SrPr2Sc2O7 (I4/mmm)

The starting structure is a calculated one from the Open Quantum Materials Database.

Method
PBEsol: plane-wave DFT (VASP), gave the structure
MACE-MPA-0: machine-learned potential, relaxed for itself

Computing times, on virtual CPUs of a shared AMD EPYC server
Method | k-points | One run
PBEsol (VASP) | 8×8×8 | 6.3 min on 16 CPUs
r2SCAN (VASP) | 8×8×8 | 14 min on 12 CPUs
HSE06 (VASP) | 5×5×5 | 3.9 h on 16 CPUs
MACE-MPA-0 | n/a | under 1 s on 1 CPU
One run is the wall time to compute the 12-atom cell from scratch, at fixed geometry with those k-points, plus any analysis of its bands, orbitals and charges, which differs between methods.

A machine-learned potential finds that this structure, once disturbed, distorts and gains at least 46 meV per atom. PBEsol often misses the gap of magnetic compounds like this one. PBEsol: Without U the 4f levels lie too near the Fermi level. The density of states is a broadened average over interpolated bands, and can be 20% or more from the value at the Fermi level itself. The spins were started parallel, and another order may lie lower.

Structure
The crystal is tetragonal (I4/mmm). Its primitive cell in fractional coordinates:
a, b, c = 4.017, 4.017, 10.58 Å; α, β, γ = 100.94°, 79.06°, 90°
O 0.5 0.5 0
O 0.2901 0.7099 0.4198
O 0.7099 0.2901 0.5802
O 0.6103 0.8897 0.7795
O 0.3897 0.1103 0.2205
O 0.1103 0.3897 0.7795
O 0.8897 0.6103 0.2205
Sc 0.4003 0.5997 0.1995
Sc 0.5997 0.4003 0.8005
Sr 0 0 0
Pr 0.1837 0.8163 0.6326
Pr 0.8163 0.1837 0.3674

Stability
At 0 K, MACE-MPA-0 finds it unstable, with imaginary vibration at the zone centre (down to 58i cm⁻¹).

Properties
Property | PBEsol | MACE-MPA-0
Formation energy (eV/atom) | −3.382 | −3.440
Spin moment per atom (μB) | 0.33 | n/a
Volume per atom (Å³) | 13.70 | 14.33
Density of states within 0.4 eV of E_F (states/eV per atom) | 0.94 | n/a

It has no band gap in PBEsol, and the states at the Fermi level are mainly Pr f.